Computed properties of Hf3Ti2O10 (R-3m)

The starting structure is that of HfO2 (Fm-3m), with 2/5 of the Hf replaced by Ti in one ordered arrangement.

r2SCAN: meta-GGA DFT (VASP), gave the structure
HSE06: hybrid DFT (VASP), at the r2SCAN geometry
PBEsol: plane-wave DFT (Quantum ESPRESSO), relaxed for itself

Computing times, on virtual CPUs of a shared Intel Xeon server
Method | k-points | One run
r2SCAN (VASP) | 10×10×10 | not given
PBEsol (Quantum ESPRESSO) | 10×10×10 | 8.7 min on 16 CPUs
TM (VASP) | 10×10×10 | not given
HSE06 (VASP) | 5×5×5 | not given
PBEsol+DMFT (w2dynamics) | 12×12×12 | not given
One run is the wall time to compute the 15-atom cell from scratch, at fixed geometry with those k-points, plus any analysis of its bands, orbitals and charges, which differs between methods. Semilocal runs correct the energies, forces and stresses of HSE06 (VASP) for a coarse k-mesh, and a single run's time leaves them out. DMFT's k-points and times are for primitive cells, which can have fewer atoms, and one run covers its bands and all the iterations of its loop.

A machine-learned potential finds that this structure, once disturbed, distorts and gains at least 104 meV per atom. The HSE06 k-mesh is coarse, which can put its gap about 0.1 eV off.

The crystal is trigonal (R-3m). Its primitive cell in extended XYZ format, in Å:
15
Lattice="3.5149 0 0 -1.7575 -3.044 0 0 2.0294 -14.1406" pbc="T T T"
O 0 -2.029 -4.84
O 1.757 -1.015 -3.433
O 1.757 -1.015 -7.811
O 0 0 -6.33
O 0 0 -10.708
O 1.757 1.015 -9.3
O 1.757 1.015 -13.4
O 1.757 -1.015 -11.975
O 0 0 -2.166
O 0 -2.029 -0.741
Ti 0 -2.029 -2.798
Ti 1.757 1.015 -11.342
Hf 1.757 -1.015 -5.581
Hf 0 0 -8.56
Hf 0 0 0

Band gap (eV): r2SCAN gives 2.10, HSE06 gives 3.25, PBEsol gives 1.74
Formation energy (eV/atom): r2SCAN gives −3.528, PBEsol gives −3.278
Volume per atom (Å³): r2SCAN gives 10.09, PBEsol gives 9.97
Harmonic-mean electron mass (m_e): r2SCAN gives 1.751
Harmonic-mean hole mass (m_e): r2SCAN gives 0.70

In r2SCAN the gap is indirect; the valence edge is mainly O p; the conduction edge is mainly Ti d. Dynamical mean-field theory (PBEsol+DMFT in w2dynamics; U = 4.6 eV and J = 0.57 eV on Ti d; a static U of 8 eV on O p) describes the paramagnet at 600 K. Such results depend on U and J, and a gap is typically 0.6 eV off. The paramagnet is an insulator, whose states are 1% Ti d just below the gap and 92% just above. It has a gap of about 3.0 eV and no large unscreened d moment.

At 0 K, the machine-learned potential PET-OMat-S finds it unstable, with imaginary vibration at the zone centre (down to 169i cm⁻¹).